Crystal record: GdCuSTe (R-3m)

This crystal was modelled from YCuSTe (R-3m) by replacing Y by Gd.

We optimised the atoms and lattice with plane-wave PBEsol in VASP, keeping the symmetry. We then ran the hybrid HSE06 (VASP) on the result. For comparison we relaxed it with the machine-learned potential PET-OMat-S.

Computing times, on virtual CPUs of a shared Intel Xeon server
Method | k-points | One run
PBEsol (VASP) | 7×7×7 | 3.3 min on 16 CPUs
TASK (VASP) | 7×7×7 | 61 min on 6 CPUs
HSE06 (VASP) | 4×4×4 | 56 min on 16 CPUs
PET-OMat-S | n/a | under 1 s on 1 CPU
One run is the wall time to compute the 8-atom cell from scratch, at fixed geometry with those k-points, plus any analysis of its bands, orbitals and charges, which differs between methods. Semilocal runs correct the energies, forces and stresses of HSE06 (VASP) for a coarse k-mesh, and a single run's time leaves them out.

Spin-orbit coupling is left out of the properties listed below, though the crystal holds Te. The formation energy's elemental references include the S8 molecule. PBEsol: Without U the 4f levels lie too near the Fermi level. HSE06: An open 4f shell can settle in one of several states. The HSE06 k-mesh is coarse, which can put its gap about 0.05 eV off. The spins were started parallel, and another order may lie lower.

The crystal is trigonal (R-3m). Its primitive cell in fractional coordinates:
a, b, c = 4.378, 4.378, 11.399 Å; α, β, γ = 90°, 101.07°, 120°
S 0.393 0.1965 0.5895
S 0.607 0.8035 0.4105
Cu 0.6088 0.3044 0.9131
Cu 0.3912 0.6956 0.0869
Gd 0.2241 0.112 0.3361
Gd 0.7759 0.888 0.6639
Te 0.7673 0.3837 0.151
Te 0.2327 0.6163 0.849

Gd has 4 S at 2.66 to 2.82 Å; Cu has 4 Te at 2.63 to 2.64 Å.

Method | Band gap (eV) | Formation energy (eV/atom) | Spin moment per atom (μB) | Volume per atom (Å³)
PBEsol | 0.50 | −1.157 | 1.75 | 23.07
HSE06 | 1.72 | n/a | 1.75 | n/a
PET-OMat-S | n/a | −1.153 | n/a | 24.24

In PBEsol the valence edge is mainly Cu d and Te p; the conduction edge is mainly Gd f.

At 0 K, PET-OMat-S finds a vibration that is very soft or unstable.